Relaxed structures: InGaN2

One point defect at a time was put into InGaN2: N vacancy (site 1 of 6); N vacancy (site 3 of 6); In vacancy (site 2 of 3). The perfect cell has 36 atoms. Its lattice was held, and the atoms relaxed.

A neutral N vacancy (site 1 of 6) in InGaN2 (P3m1), 36-atom cell, spin-polarized, relaxed in PBE (VASP):
{"group": "P31m", "cell": {"a": 5.886, "c": 16.687}, "sites": [["Ga", "1a", 0, 0, 0.8427], ["Ga", "2b", "1/3", "2/3", 0.8447], ["Ga", "3c", 0, 0.6396, 0.3277], ["Ga", "3c", 0, 0.6731, 0.9983], ["In", "1a", 0, 0, 0.1816], ["In", "1a", 0, 0, 0.4942], ["In", "2b", "1/3", "2/3", 0.157], ["In", "2b", "1/3", "2/3", 0.4954], ["In", "3c", 0, 0.6668, 0.6757], ["N", "1a", 0, 0, 0.624], ["N", "1a", 0, 0, 0.9601], ["N", "2b", "1/3", "2/3", 0.2903], ["N", "2b", "1/3", "2/3", 0.6244], ["N", "2b", "1/3", "2/3", 0.9635], ["N", "3c", 0, 0.6658, 0.8077], ["N", "3c", 0, 0.6666, 0.4426], ["N", "3c", 0, 0.6798, 0.1156]]}

A neutral N vacancy (site 3 of 6) in InGaN2 (P3m1), 36-atom cell, spin-polarized, relaxed in PBE (VASP):
{"group": "P31m", "cell": {"a": 5.886, "c": 16.687}, "sites": [["Ga", "1a", 0, 0, 0.844], ["Ga", "2b", "1/3", "2/3", 0.8418], ["Ga", "3c", 0, 0.6655, 0.3292], ["Ga", "3c", 0, 0.6663, 0.9961], ["In", "1a", 0, 0, 0.162], ["In", "1a", 0, 0, 0.4903], ["In", "2b", "1/3", "2/3", 0.1619], ["In", "2b", "1/3", "2/3", 0.4981], ["In", "3c", 0, 0.6919, 0.6749], ["N", "1a", 0, 0, 0.2948], ["N", "1a", 0, 0, 0.9615], ["N", "2b", "1/3", "2/3", 0.2942], ["N", "2b", "1/3", "2/3", 0.6286], ["N", "2b", "1/3", "2/3", 0.9602], ["N", "3c", 0, 0.663, 0.447], ["N", "3c", 0, 0.6665, 0.113], ["N", "3c", 0, 0.6678, 0.8073]]}

A neutral In vacancy (site 2 of 3) in InGaN2 (P3m1), 36-atom cell, spin-polarized, relaxed in PBE (VASP):
{"group": "P31m", "cell": {"a": 5.886, "c": 16.687}, "sites": [["Ga", "1a", 0, 0, 0.8418], ["Ga", "2b", "1/3", "2/3", 0.8434], ["Ga", "3c", 0, 0.6671, 0.9959], ["Ga", "3c", 0, 0.6702, 0.3287], ["In", "1a", 0, 0, 0.161], ["In", "2b", "1/3", "2/3", 0.1614], ["In", "2b", "1/3", "2/3", 0.4976], ["In", "3c", 0, 0.6618, 0.6756], ["N", "1a", 0, 0, 0.2925], ["N", "1a", 0, 0, 0.6402], ["N", "1a", 0, 0, 0.9603], ["N", "2b", "1/3", "2/3", 0.2928], ["N", "2b", "1/3", "2/3", 0.6258], ["N", "2b", "1/3", "2/3", 0.9612], ["N", "3c", 0, 0.6548, 0.4439], ["N", "3c", 0, 0.6646, 0.8082], ["N", "3c", 0, 0.6665, 0.1126]]}
